Relaxed structures: PbSe

In PbSe, every Pb atom was replaced by Ca or Sr. Each began in the structure of PbSe, and the atoms and the lattice relaxed within its symmetry.

PbSe (Fm-3m), relaxed in PBE (SIESTA):
{"group": "Fm-3m", "cell": {"a": 6.26}, "sites": [["Pb", "4a", 0, 0, 0], ["Se", "4b", 0, 0, 0.5]]}

CaSe (Fm-3m), relaxed in PBE (SIESTA):
{"group": "Fm-3m", "cell": {"a": 5.98}, "sites": [["Ca", "4a", 0, 0, 0], ["Se", "4b", 0, 0, 0.5]]}

CaSe (Fm-3m), held on the lattice of PbSe, relaxed in PBEsol (Quantum ESPRESSO):
{"group": "Fm-3m", "cell": {"a": 6.098}, "sites": [["Ca", "4a", 0, 0, 0], ["Se", "4b", 0, 0, 0.5]]}

CaSe (Fm-3m), held on the lattice of PbSe, relaxed in LDA (VASP):
{"group": "Fm-3m", "cell": {"a": 6.05}, "sites": [["Ca", "4a", 0, 0, 0], ["Se", "4b", 0, 0, 0.5]]}

CaSe (Fm-3m), held on the lattice of PbSe, relaxed in r2SCAN (VASP):
{"group": "Fm-3m", "cell": {"a": 6.178}, "sites": [["Ca", "4a", 0, 0, 0], ["Se", "4b", 0, 0, 0.5]]}

CaSe (Fm-3m), held on the lattice of PbSe, relaxed in PBE (SIESTA):
{"group": "Fm-3m", "cell": {"a": 6.259}, "sites": [["Ca", "4a", 0, 0, 0], ["Se", "4b", 0, 0, 0.5]]}
